Relaxed structures: Ba2Ca2SbBiS

In Ba2Ca2SbBiS, every Sb atom was replaced by P or As. Each began in the structure of Ba2Ca2SbBiS, and the atoms and the lattice relaxed within its symmetry.

Ba2Ca2SbBiS (I4mm), relaxed in SOGGA (VASP):
{"group": "I4mm", "cell": {"a": 5.193, "c": 17.846}, "sites": [["Ba", "2a", 0, 0, 0.6533], ["Ba", "2a", 0, 0, 0.9994], ["Bi", "2a", 0, 0, 0.2], ["Ca", "4b", 0, 0.5, 0.3287], ["S", "2a", 0, 0, 0.8266], ["Sb", "2a", 0, 0, 0.4526]]}

Ba2Ca2PBiS (I4mm), unstable to distortion according to a learned potential, relaxed in PBEsol (VASP):
{"group": "I4mm", "cell": {"a": 5.121, "c": 17.367}, "sites": [["Ba", "2a", 0, 0, 0.0001], ["Ba", "2a", 0, 0, 0.6458], ["Bi", "2a", 0, 0, 0.1993], ["Ca", "4b", 0, 0.5, 0.3357], ["P", "2a", 0, 0, 0.4489], ["S", "2a", 0, 0, 0.8237]]}

Ba2Ca2PBiS (I4mm), unstable to distortion according to a learned potential, relaxed in r2SCAN (VASP):
{"group": "I4mm", "cell": {"a": 5.186, "c": 17.615}, "sites": [["Ba", "2a", 0, 0, 0.0004], ["Ba", "2a", 0, 0, 0.6459], ["Bi", "2a", 0, 0, 0.1988], ["Ca", "4b", 0, 0.5, 0.335], ["P", "2a", 0, 0, 0.4493], ["S", "2a", 0, 0, 0.8247]]}

Ba2Ca2PBiS (I4mm), unstable to distortion according to a learned potential, relaxed in SOGGA (VASP):
{"group": "I4mm", "cell": {"a": 5.107, "c": 17.309}, "sites": [["Ba", "2a", 0, 0, 0.6458], ["Ba", "2a", 0, 0, 0], ["Bi", "2a", 0, 0, 0.1997], ["Ca", "4b", 0, 0.5, 0.3358], ["P", "2a", 0, 0, 0.4487], ["S", "2a", 0, 0, 0.8234]]}

Ba2Ca2AsBiS (I4mm), unstable to distortion according to a learned potential, relaxed in PBEsol (VASP):
{"group": "I4mm", "cell": {"a": 5.148, "c": 17.521}, "sites": [["As", "2a", 0, 0, 0.4505], ["Ba", "2a", 0, 0, 0.648], ["Ba", "2a", 0, 0, 0.9999], ["Bi", "2a", 0, 0, 0.1995], ["Ca", "4b", 0, 0.5, 0.3332], ["S", "2a", 0, 0, 0.8248]]}

Ba2Ca2AsBiS (I4mm), unstable to distortion according to a learned potential, relaxed in r2SCAN (VASP):
{"group": "I4mm", "cell": {"a": 5.211, "c": 17.762}, "sites": [["As", "2a", 0, 0, 0.4507], ["Ba", "2a", 0, 0, 0.0002], ["Ba", "2a", 0, 0, 0.6479], ["Bi", "2a", 0, 0, 0.1991], ["Ca", "4b", 0, 0.5, 0.3329], ["S", "2a", 0, 0, 0.8255]]}

Ba2Ca2AsBiS (I4mm), unstable to distortion according to a learned potential, relaxed in SOGGA (VASP):
{"group": "I4mm", "cell": {"a": 5.134, "c": 17.468}, "sites": [["As", "2a", 0, 0, 0.4502], ["Ba", "2a", 0, 0, 0.6481], ["Ba", "2a", 0, 0, 0.9998], ["Bi", "2a", 0, 0, 0.1998], ["Ca", "4b", 0, 0.5, 0.3333], ["S", "2a", 0, 0, 0.8246]]}

Ba2Ca2AsBiS (I4mm), held on the lattice of Ba2Ca2SbBiS, relaxed in HSE06 (VASP):
{"group": "I4mm", "cell": {"a": 5.268, "c": 18.124}, "sites": [["As", "2a", 0, 0, 0.4498], ["Ba", "2a", 0, 0, 0.65], ["Ba", "2a", 0, 0, 0.9991], ["Bi", "2a", 0, 0, 0.1983], ["Ca", "4b", 0, 0.5, 0.3328], ["S", "2a", 0, 0, 0.8263]]}

Ba2Ca2AsBiS (I4mm), held on the lattice of Ba2Ca2SbBiS, relaxed in PBEsol (VASP):
{"group": "I4mm", "cell": {"a": 5.207, "c": 17.9}, "sites": [["As", "2a", 0, 0, 0.4496], ["Ba", "2a", 0, 0, 0.65], ["Ba", "2a", 0, 0, 0.9989], ["Bi", "2a", 0, 0, 0.199], ["Ca", "4b", 0, 0.5, 0.333], ["S", "2a", 0, 0, 0.8256]]}

Ba2Ca2AsBiS (I4mm), held on the lattice of Ba2Ca2SbBiS, relaxed in r2SCAN (VASP):
{"group": "I4mm", "cell": {"a": 5.274, "c": 18.156}, "sites": [["As", "2a", 0, 0, 0.4497], ["Ba", "2a", 0, 0, 0.6499], ["Ba", "2a", 0, 0, 0.9992], ["Bi", "2a", 0, 0, 0.1985], ["Ca", "4b", 0, 0.5, 0.3328], ["S", "2a", 0, 0, 0.8263]]}

Ba2Ca2AsBiS (I4mm), held on the lattice of Ba2Ca2SbBiS, relaxed in SOGGA (VASP):
{"group": "I4mm", "cell": {"a": 5.193, "c": 17.845}, "sites": [["As", "2a", 0, 0, 0.4494], ["Ba", "2a", 0, 0, 0.6501], ["Ba", "2a", 0, 0, 0.9987], ["Bi", "2a", 0, 0, 0.1994], ["Ca", "4b", 0, 0.5, 0.3331], ["S", "2a", 0, 0, 0.8255]]}
